Relaxed structures: TaNbCN

One point defect at a time was put into TaNbCN: C vacancy; N vacancy; H interstitial. The perfect cell has 32 atoms. Its lattice was held, and the atoms relaxed.

TaNbCN (Pmm2), relaxed in r2SCAN:
{"group": "Pmm2", "cell": {"a": 2.864, "b": 2.995, "c": 5.196}, "sites": [["C", "1b", 0, 0.5, 0.1728], ["N", "1a", 0, 0, 0.6604], ["Nb", "1c", 0.5, 0, 0.0031], ["Ta", "1d", 0.5, 0.5, 0.4971]]}

A neutral C vacancy in TaNbCN (Pmm2), 32-atom cell, relaxed in r2SCAN:
{"group": "Fmm2", "cell": {"a": 11.457, "b": 11.981, "c": 10.392}, "sites": [["C", "4a", 0, 0, 0.0385], ["C", "8b", 0.25, 0.25, 0.0405], ["C", "8c", 0, 0.2467, 0.5389], ["C", "8d", 0.2475, 0, 0.538], ["N", "8c", 0, 0.1231, 0.297], ["N", "8c", 0, 0.1251, 0.7934], ["N", "16e", 0.2498, 0.125, 0.2943], ["Nb", "16e", 0.1251, 0.1246, 0.1236], ["Nb", "16e", 0.1275, 0.1272, 0.6248], ["Ta", "8d", 0.1249, 0, 0.8762], ["Ta", "8d", 0.1276, 0, 0.3721], ["Ta", "16e", 0.1246, 0.2495, 0.3766]]}

A neutral C vacancy in TaNbCN (Pmm2), 32-atom cell, relaxed in PBEsol:
{"group": "Fmm2", "cell": {"a": 11.406, "b": 11.903, "c": 10.32}, "sites": [["C", "4a", 0, 0, 0.0389], ["C", "8b", 0.25, 0.25, 0.0411], ["C", "8c", 0, 0.247, 0.5395], ["C", "8d", 0.2476, 0, 0.5384], ["N", "8c", 0, 0.1234, 0.2962], ["N", "8c", 0, 0.1253, 0.7931], ["N", "16e", 0.2499, 0.125, 0.2938], ["Nb", "16e", 0.1251, 0.1246, 0.124], ["Nb", "16e", 0.1273, 0.1269, 0.6251], ["Ta", "8d", 0.1249, 0, 0.8758], ["Ta", "8d", 0.1272, 0, 0.3723], ["Ta", "16e", 0.1246, 0.2495, 0.3762]]}

A neutral N vacancy in TaNbCN (Pmm2), 32-atom cell, relaxed in r2SCAN:
{"group": "Fmm2", "cell": {"a": 11.457, "b": 11.981, "c": 10.392}, "sites": [["C", "8c", 0, 0.1236, 0.9155], ["C", "8c", 0, 0.1246, 0.4109], ["C", "16e", 0.2498, 0.1255, 0.4132], ["N", "4a", 0, 0, 0.6703], ["N", "8b", 0.25, 0.25, 0.1702], ["N", "8c", 0, 0.2497, 0.67], ["N", "8d", 0.2495, 0, 0.67], ["Nb", "8d", 0.1249, 0, 0.4983], ["Nb", "8d", 0.1265, 0, 0.997], ["Nb", "16e", 0.1245, 0.2495, 0.9989], ["Ta", "16e", 0.1246, 0.1246, 0.751], ["Ta", "16e", 0.1273, 0.1273, 0.2526]]}

A neutral N vacancy in TaNbCN (Pmm2), 32-atom cell, relaxed in PBEsol:
{"group": "Fmm2", "cell": {"a": 11.406, "b": 11.903, "c": 10.32}, "sites": [["C", "8c", 0, 0.1235, 0.9158], ["C", "8c", 0, 0.1248, 0.4115], ["C", "16e", 0.2498, 0.1255, 0.4135], ["N", "4a", 0, 0, 0.6698], ["N", "8b", 0.25, 0.25, 0.1699], ["N", "8c", 0, 0.2499, 0.6696], ["N", "8d", 0.2498, 0, 0.6695], ["Nb", "8d", 0.1249, 0, 0.4987], ["Nb", "8d", 0.1264, 0, 0.9979], ["Nb", "16e", 0.1245, 0.2495, 0.9994], ["Ta", "16e", 0.1247, 0.1246, 0.7506], ["Ta", "16e", 0.1271, 0.127, 0.2519]]}

A neutral H interstitial in TaNbCN (Pmm2), 32-atom cell, relaxed in r2SCAN:
{"group": "Fmm2", "cell": {"a": 11.457, "b": 11.981, "c": 10.392}, "sites": [["C", "8d", 0.1253, 0, 0.6621], ["C", "8d", 0.1263, 0, 0.1608], ["C", "16e", 0.1251, 0.2499, 0.6613], ["H", "4a", 0, 0, 0.3305], ["N", "16e", 0.1246, 0.1251, 0.918], ["N", "16e", 0.1268, 0.1262, 0.4186], ["Nb", "8c", 0, 0.1247, 0.7473], ["Nb", "8c", 0, 0.1284, 0.2439], ["Nb", "16e", 0.2496, 0.1249, 0.7468], ["Ta", "4a", 0, 0, 0.001], ["Ta", "4a", 0, 0, 0.5038], ["Ta", "8b", 0.25, 0.25, 0.4994], ["Ta", "8c", 0, 0.2491, 0.4984], ["Ta", "8d", 0.2497, 0, 0.999]]}

A neutral H interstitial in TaNbCN (Pmm2), 32-atom cell, relaxed in PBEsol:
{"group": "Fmm2", "cell": {"a": 11.406, "b": 11.903, "c": 10.32}, "sites": [["C", "8d", 0.1255, 0, 0.6628], ["C", "8d", 0.126, 0, 0.1615], ["C", "16e", 0.1252, 0.2497, 0.6616], ["H", "4a", 0, 0, 0.3301], ["N", "16e", 0.1247, 0.1251, 0.9175], ["N", "16e", 0.1264, 0.1259, 0.418], ["Nb", "8c", 0, 0.1246, 0.7479], ["Nb", "8c", 0, 0.1286, 0.2442], ["Nb", "16e", 0.2497, 0.125, 0.7473], ["Ta", "4a", 0, 0, 0.0003], ["Ta", "4a", 0, 0, 0.5038], ["Ta", "8b", 0.25, 0.25, 0.4989], ["Ta", "8c", 0, 0.2491, 0.4979], ["Ta", "8d", 0.2498, 0, 0.9986]]}
